Magnetic moments of LuErCo2C4 (Pmc21)

The starting structure is that of LuErRu2B4 (Pmc21), with Ru replaced by Co, and B replaced by C.

Method
VASP relaxed the atoms and the lattice in PBE, with PBE PAW potentials (C, Co, Er_3, Lu_3), a 520 eV cutoff, Gaussian smearing of 0.1 eV and 6×4×5 k-points along the computed cell's own vectors. The spins are collinear and spin–orbit coupling is left out, so no moment has an orbital part. An atom's moment is the part within a sphere round it, so the atoms' moments needn't add up to the cell's.

Computing times, on virtual CPUs of a shared Intel Xeon server
Method | k-points | Work | Runs | Total CPU time
PBE (VASP) | 6×4×5 | 1 cell of 16 atoms, relaxed | 6 | 81 min
A total includes any relaxation, mostly from another method's geometry, and further runs for band edges, spin states, other properties or references, whose cells and meshes can differ.

The atoms moved far, or the cell changed much in shape, as it relaxed. So its bonds may not be those of the starting structure. The 4f electrons of Er are frozen in the core, as in Er³⁺, so no computed moment includes theirs. By Hund's rules the free ion has 9 μB, from spin and orbit together, and a crystal's field can lower that. The PBE formation energy is against the pure elements, each relaxed by the same method, and has no fitted corrections. In a test on known compounds, such values lay typically 0.05 eV per atom from measured enthalpies, and over 0.18 in one case of ten. It doesn't show whether the crystal is stable against other compounds.

Structure
The crystal is orthorhombic, Pmc21 (No. 26), with a = 4.417 Å, b = 6.458 Å, c = 5.801 Å. These and the sites are of the conventional cell, and the computed one has 16 atoms.

Element | Site | Position | Spin moment in PBE, without the 4f electrons of Er (μB)
C | 4c | 0.3218, 0.2449, 0.1233 | 0.00
C | 4c | 0.1777, 0.7472, 0.3769 | 0.00
Co | 2b | 1/2, 0.0251, 0.7383 | 0.00
Co | 2a | 0, 0.4755, 0.2620 | 0.00
Er | 2b | 1/2, 0.5911, 0.0215 | 0.00
Lu | 2a | 0, 0.0878, 0.4778 | 0.00

Results
Net spin moment of the 16-atom cell, without the 4f electrons of Er: PBE gives 0.00 μB
Formation energy: PBE gives 0.008 eV/atom
Volume: PBE gives 10.34 Å³ per atom

In PBE the state given has no atom with a moment of 0.1 μB or more, and no gap or one of under 0.1 eV. Its spins started with sizes of 2.5 μB on Co. The crystal was first relaxed from a start with parallel spins, and two other patterns of signs were then tried at that geometry. Both ended with much the same moments as the first. An order that wasn't tried may lie lower. The relaxation kept the symmetry of the atoms and their starting spins. Any distortions of under 0.02 Å were then averaged out.